Relaxed structures: ZrCuSiAs

One point defect at a time was put into ZrCuSiAs: Zr-on-Si antisite; Cu-on-As antisite; Zr vacancy. The perfect cell has 32 atoms. Its lattice was held, and the atoms relaxed.

A neutral Zr-on-Si antisite in ZrCuSiAs (P4/nmm), 32-atom cell, relaxed in PBEsol (VASP):
{"group": "I-4m2", "cell": {"a": 7.279, "c": 19.032}, "sites": [["As", "8i", 0, 0.2449, 0.337], ["As", "8i", 0, 0.2465, 0.842], ["Cu", "2c", 0, 0.5, 0.25], ["Cu", "2d", 0, 0.5, 0.75], ["Cu", "4e", 0, 0, 0.2473], ["Cu", "8h", 0.2468, 0.2532, 0.75], ["Si", "2b", 0, 0, 0.5], ["Si", "4f", 0, 0.5, 0.5009], ["Si", "8g", 0.2402, 0.2402, 0.5], ["Zr", "2a", 0, 0, 0], ["Zr", "8i", 0, 0.2487, 0.6133], ["Zr", "8i", 0, 0.262, 0.115]]}

A neutral Cu-on-As antisite in ZrCuSiAs (P4/nmm), 32-atom cell, relaxed in PBEsol (VASP):
{"group": "I4mm", "cell": {"a": 7.279, "c": 19.032}, "sites": [["As", "2a", 0, 0, 0.9097], ["As", "4b", 0, 0.5, 0.4113], ["As", "8c", 0.249, 0.249, 0.5881], ["Cu", "2a", 0, 0, 0.4093], ["Cu", "8d", 0, 0.248, 0.4978], ["Cu", "8d", 0, 0.249, 0.0006], ["Si", "8d", 0, 0.2492, 0.2516], ["Si", "8d", 0, 0.2505, 0.7504], ["Zr", "2a", 0, 0, 0.1385], ["Zr", "2a", 0, 0, 0.6371], ["Zr", "4b", 0, 0.5, 0.1382], ["Zr", "8c", 0.2474, 0.2474, 0.8632]]}

A neutral Zr vacancy in ZrCuSiAs (P4/nmm), 32-atom cell, relaxed in PBEsol (VASP):
{"group": "I4mm", "cell": {"a": 7.279, "c": 19.032}, "sites": [["As", "2a", 0, 0, 0.4117], ["As", "2a", 0, 0, 0.9121], ["As", "4b", 0, 0.5, 0.4116], ["As", "8c", 0.2419, 0.2419, 0.5913], ["Cu", "8d", 0, 0.2487, 0.0023], ["Cu", "8d", 0, 0.2509, 0.5005], ["Si", "8d", 0, 0.2462, 0.7475], ["Si", "8d", 0, 0.2503, 0.2491], ["Zr", "2a", 0, 0, 0.1332], ["Zr", "4b", 0, 0.5, 0.1354], ["Zr", "8c", 0.2493, 0.2493, 0.862]]}
